Relaxed structures: PdPtTe2

The amount of Ag in PdPtTe2 was varied, by putting it in place of one Pd atom in cells of 32 and 16 atoms. In each cell the atoms and the lattice relaxed.

PdPtTe2 (Pmmm), relaxed in PBEsol (VASP):
{"group": "Pmmm", "cell": {"a": 3.954, "b": 3.966, "c": 6.713}, "sites": [["Pd", "1g", 0, 0.5, 0.5], ["Pt", "1b", 0.5, 0, 0], ["Te", "2q", 0, 0, 0.2495]]}

Ag substituting for Pd in PdPtTe2 (Pmmm), 12.5% Ag, relaxed in PBEsol (VASP):
{"group": "Fmmm", "cell": {"a": 13.442, "b": 15.832, "c": 16.01}, "sites": [["Ag", "4a", 0, 0, 0], ["Pd", "4b", 0, 0, 0.5], ["Pd", "8c", 0, 0.25, 0.25], ["Pd", "8h", 0, 0.2489, 0], ["Pd", "8i", 0, 0, 0.2532], ["Pt", "32p", 0.249, 0.1253, 0.3725], ["Te", "16n", 0.1251, 0, 0.3757], ["Te", "16n", 0.1276, 0, 0.1313], ["Te", "32p", 0.1248, 0.2493, 0.1254]]}

Ag substituting for Pd in PdPtTe2 (Pmmm), 25% Ag, relaxed in PBEsol (VASP):
{"group": "Immm", "cell": {"a": 7.916, "b": 8.053, "c": 13.497}, "sites": [["Ag", "2b", 0, 0.5, 0.5], ["Pd", "2a", 0, 0, 0], ["Pd", "2c", 0, 0, 0.5], ["Pd", "2d", 0, 0.5, 0], ["Pt", "8k", 0.25, 0.25, 0.25], ["Te", "8l", 0, 0.2393, 0.3722], ["Te", "8l", 0, 0.2503, 0.1244]]}
